Relaxed structures: Au7Ni2

A uniaxial stress strained Au7Ni2 along [1-100]. Positive strain is tensile. Indices refer to the conventional cell of the ordered crystal (P-31m). On the cubic axes of the simpler crystal in which Ni and Au aren't told apart, [1-100] is of the type <110>. The atoms and the rest of the lattice relaxed, so that the only stress is the imposed one.

Au7Ni2 (P-31m), relaxed in HSE06:
{"group": "P-31m", "cell": {"a": 4.955, "c": 6.819}, "sites": [["Au", "1a", 0, 0, 0], ["Au", "6k", 0, 0.3413, 0.3211], ["Ni", "2c", "1/3", "2/3", 0]]}

Au7Ni2 (P-31m), -0.5% uniaxial strain along [1-100], relaxed in r2SCAN:
{"group": "C2/m", "cell": {"a": 4.974, "b": 8.548, "c": 6.806, "beta": 90.18}, "sites": [["Au", "2a", 0, 0, 0], ["Au", "4i", 0.1573, 0.5, 0.6799], ["Au", "8j", 0.1715, 0.1712, 0.6799], ["Ni", "4g", 0, 0.3337, 0]]}

Au7Ni2 (P-31m), -0.5% uniaxial strain along [1-100], relaxed in PBEsol:
{"group": "C2/m", "cell": {"a": 4.922, "b": 8.459, "c": 6.766, "beta": 90.19}, "sites": [["Au", "2a", 0, 0, 0], ["Au", "4i", 0.1588, 0.5, 0.6786], ["Au", "8j", 0.1707, 0.1705, 0.6786], ["Ni", "4g", 0, 0.3337, 0]]}

Au7Ni2 (P-31m), -0.5% uniaxial strain along [1-100], relaxed in HSE06:
{"group": "C2/m", "cell": {"a": 4.968, "b": 8.54, "c": 6.828, "beta": 90.18}, "sites": [["Au", "2a", 0, 0, 0], ["Au", "4i", 0.1588, 0.5, 0.6789], ["Au", "8j", 0.1708, 0.1705, 0.6789], ["Ni", "4g", 0, 0.3337, 0]]}

Au7Ni2 (P-31m), -1% uniaxial strain along [1-100], relaxed in r2SCAN:
{"group": "C2/m", "cell": {"a": 4.989, "b": 8.505, "c": 6.815, "beta": 90.36}, "sites": [["Au", "2a", 0, 0, 0], ["Au", "4i", 0.1574, 0.5, 0.6799], ["Au", "8j", 0.1716, 0.1711, 0.6799], ["Ni", "4g", 0, 0.3342, 0]]}

Au7Ni2 (P-31m), -1% uniaxial strain along [1-100], relaxed in PBEsol:
{"group": "C2/m", "cell": {"a": 4.937, "b": 8.417, "c": 6.774, "beta": 90.39}, "sites": [["Au", "2a", 0, 0, 0], ["Au", "4i", 0.1588, 0.5, 0.6786], ["Au", "8j", 0.1708, 0.1704, 0.6786], ["Ni", "4g", 0, 0.3341, 0]]}

Au7Ni2 (P-31m), -1.5% uniaxial strain along [1-100], relaxed in r2SCAN:
{"group": "C2/m", "cell": {"a": 5.003, "b": 8.462, "c": 6.823, "beta": 90.55}, "sites": [["Au", "2a", 0, 0, 0], ["Au", "4i", 0.1575, 0.5, 0.6799], ["Au", "8j", 0.1718, 0.1709, 0.6799], ["Ni", "4g", 0, 0.3346, 0]]}

Au7Ni2 (P-31m), -1.5% uniaxial strain along [1-100], relaxed in PBEsol:
{"group": "C2/m", "cell": {"a": 4.951, "b": 8.374, "c": 6.782, "beta": 90.58}, "sites": [["Au", "2a", 0, 0, 0], ["Au", "4i", 0.1589, 0.5, 0.6786], ["Au", "8j", 0.1709, 0.1702, 0.6786], ["Ni", "4g", 0, 0.3345, 0]]}

Au7Ni2 (P-31m), -1.5% uniaxial strain along [1-100], relaxed in HSE06:
{"group": "C2/m", "cell": {"a": 4.993, "b": 8.454, "c": 6.847, "beta": 90.57}, "sites": [["Au", "2a", 0, 0, 0], ["Au", "4i", 0.159, 0.5, 0.6788], ["Au", "8j", 0.171, 0.1702, 0.679], ["Ni", "4g", 0, 0.3344, 0]]}

Au7Ni2 (P-31m), -1.5% uniaxial strain along [1-100], other dimensions held, relaxed in r2SCAN:
{"group": "C2/m", "cell": {"a": 4.96, "b": 8.462, "c": 6.797, "beta": 90.0}, "sites": [["Au", "2a", 0, 0, 0], ["Au", "4i", 0.1585, 0.5, 0.3203], ["Au", "8j", 0.1719, 0.1708, 0.3205], ["Ni", "4g", 0, 0.3341, 0]]}

Au7Ni2 (P-31m), -1.5% uniaxial strain along [1-100], other dimensions held, relaxed in PBEsol:
{"group": "C2/m", "cell": {"a": 4.908, "b": 8.374, "c": 6.758, "beta": 90.0}, "sites": [["Au", "2a", 0, 0, 0], ["Au", "4i", 0.1597, 0.5, 0.3214], ["Au", "8j", 0.1711, 0.1702, 0.3217], ["Ni", "4g", 0, 0.334, 0]]}

Au7Ni2 (P-31m), -1.5% uniaxial strain along [1-100], other dimensions held, relaxed in HSE06:
{"group": "C2/m", "cell": {"a": 4.955, "b": 8.454, "c": 6.82, "beta": 90.0}, "sites": [["Au", "2a", 0, 0, 0], ["Au", "4i", 0.1597, 0.5, 0.3211], ["Au", "8j", 0.1711, 0.1702, 0.3213], ["Ni", "4g", 0, 0.334, 0]]}
